Relaxed structures: Ca2LaFeO6

Biaxial strain was applied to Ca2LaFeO6 in the (0001) plane. Positive strain is tensile. Indices refer to the conventional cell of the ordered crystal (R-3). The atoms and the rest of the lattice relaxed, so that the only stress is the imposed one.

Ca2LaFeO6 (R-3), -1.2% biaxial strain in the (0001) plane, spin-polarized, relaxed in PBE (Quantum ESPRESSO):
{"group": "R-3", "cell": {"a": 5.799, "c": 13.705}, "sites": [["Ca", "6c", 0, 0, 0.2755], ["Fe", "3b", 0, 0, 0.5], ["La", "3a", 0, 0, 0], ["O", "18f", 0.0343, 0.2781, 0.5805]]}

Ca2LaFeO6 (R-3), -2.4% biaxial strain in the (0001) plane, spin-polarized, relaxed in PBE (Quantum ESPRESSO):
{"group": "R-3", "cell": {"a": 5.729, "c": 13.835}, "sites": [["Ca", "6c", 0, 0, 0.2743], ["Fe", "3b", 0, 0, 0.5], ["La", "3a", 0, 0, 0], ["O", "18f", 0.0346, 0.2794, 0.5799]]}

Ca2LaFeO6 (R-3), -3.6% biaxial strain in the (0001) plane, spin-polarized, relaxed in PBE (Quantum ESPRESSO):
{"group": "R-3", "cell": {"a": 5.658, "c": 13.983}, "sites": [["Ca", "6c", 0, 0, 0.2727], ["Fe", "3b", 0, 0, 0.5], ["La", "3a", 0, 0, 0], ["O", "18f", 0.0357, 0.7546, 0.5791]]}

Ca2LaFeO6 (R-3), -3.6% biaxial strain in the (0001) plane, other dimensions held, spin-polarized, relaxed in PBE (Quantum ESPRESSO):
{"group": "R-3", "cell": {"a": 5.658, "c": 13.592}, "sites": [["Ca", "6c", 0, 0, 0.2717], ["Fe", "3b", 0, 0, 0.5], ["La", "3a", 0, 0, 0], ["O", "18f", 0.034, 0.2804, 0.5797]]}
